Relaxed structures: LiAg2Ge

In LiAg2Ge, every Ag atom was replaced by Mg or Pd. Each began in the structure of LiAg2Ge, and the atoms and the lattice relaxed within its symmetry.

LiAg2Ge (Fm-3m), relaxed in PBE (VASP):
{"group": "Fm-3m", "cell": {"a": 6.431}, "sites": [["Ag", "8c", 0.25, 0.25, 0.25], ["Ge", "4a", 0, 0, 0], ["Li", "4b", 0, 0, 0.5]]}

LiAg2Ge (Fm-3m), relaxed in LDA (Quantum ESPRESSO):
{"group": "Fm-3m", "cell": {"a": 6.219}, "sites": [["Ag", "8c", 0.25, 0.25, 0.25], ["Ge", "4a", 0, 0, 0], ["Li", "4b", 0, 0, 0.5]]}

LiAg2Ge (Fm-3m), relaxed in PW91 (SIESTA):
{"group": "Fm-3m", "cell": {"a": 6.454}, "sites": [["Ag", "8c", 0.25, 0.25, 0.25], ["Ge", "4a", 0, 0, 0], ["Li", "4b", 0, 0, 0.5]]}

LiMg2Ge (Fm-3m), unstable to distortion according to a learned potential, relaxed in PBE (VASP):
{"group": "Fm-3m", "cell": {"a": 6.74}, "sites": [["Ge", "4a", 0, 0, 0], ["Li", "4b", 0, 0, 0.5], ["Mg", "8c", 0.25, 0.25, 0.25]]}

LiMg2Ge (Fm-3m), unstable to distortion according to a learned potential, relaxed in LDA (Quantum ESPRESSO):
{"group": "Fm-3m", "cell": {"a": 6.582}, "sites": [["Ge", "4a", 0, 0, 0], ["Li", "4b", 0, 0, 0.5], ["Mg", "8c", 0.25, 0.25, 0.25]]}

LiMg2Ge (Fm-3m), unstable to distortion according to a learned potential, relaxed in r2SCAN (GPAW):
{"group": "Fm-3m", "cell": {"a": 6.69}, "sites": [["Ge", "4a", 0, 0, 0], ["Li", "4b", 0, 0, 0.5], ["Mg", "8c", 0.25, 0.25, 0.25]]}

LiMg2Ge (Fm-3m), unstable to distortion according to a learned potential, relaxed in PW91 (SIESTA):
{"group": "Fm-3m", "cell": {"a": 6.772}, "sites": [["Ge", "4a", 0, 0, 0], ["Li", "4b", 0, 0, 0.5], ["Mg", "8c", 0.25, 0.25, 0.25]]}

LiPd2Ge (Fm-3m), relaxed in PBE (VASP):
{"group": "Fm-3m", "cell": {"a": 6.082}, "sites": [["Ge", "4a", 0, 0, 0], ["Li", "4b", 0, 0, 0.5], ["Pd", "8c", 0.25, 0.25, 0.25]]}

LiPd2Ge (Fm-3m), relaxed in LDA (Quantum ESPRESSO):
{"group": "Fm-3m", "cell": {"a": 5.928}, "sites": [["Ge", "4a", 0, 0, 0], ["Li", "4b", 0, 0, 0.5], ["Pd", "8c", 0.25, 0.25, 0.25]]}

LiPd2Ge (Fm-3m), relaxed in PW91 (SIESTA):
{"group": "Fm-3m", "cell": {"a": 6.113}, "sites": [["Ge", "4a", 0, 0, 0], ["Li", "4b", 0, 0, 0.5], ["Pd", "8c", 0.25, 0.25, 0.25]]}

LiMg2Ge (Fm-3m), held on the lattice of LiAg2Ge, relaxed in PBE (VASP):
{"group": "Fm-3m", "cell": {"a": 6.431}, "sites": [["Ge", "4a", 0, 0, 0], ["Li", "4b", 0, 0, 0.5], ["Mg", "8c", 0.25, 0.25, 0.25]]}

LiMg2Ge (Fm-3m), held on the lattice of LiAg2Ge, relaxed in LDA (Quantum ESPRESSO):
{"group": "Fm-3m", "cell": {"a": 6.219}, "sites": [["Ge", "4a", 0, 0, 0], ["Li", "4b", 0, 0, 0.5], ["Mg", "8c", 0.25, 0.25, 0.25]]}

LiMg2Ge (Fm-3m), held on the lattice of LiAg2Ge, relaxed in r2SCAN (GPAW):
{"group": "Fm-3m", "cell": {"a": 6.372}, "sites": [["Ge", "4a", 0, 0, 0], ["Li", "4b", 0, 0, 0.5], ["Mg", "8c", 0.25, 0.25, 0.25]]}

LiMg2Ge (Fm-3m), held on the lattice of LiAg2Ge, relaxed in PW91 (SIESTA):
{"group": "Fm-3m", "cell": {"a": 6.454}, "sites": [["Ge", "4a", 0, 0, 0], ["Li", "4b", 0, 0, 0.5], ["Mg", "8c", 0.25, 0.25, 0.25]]}
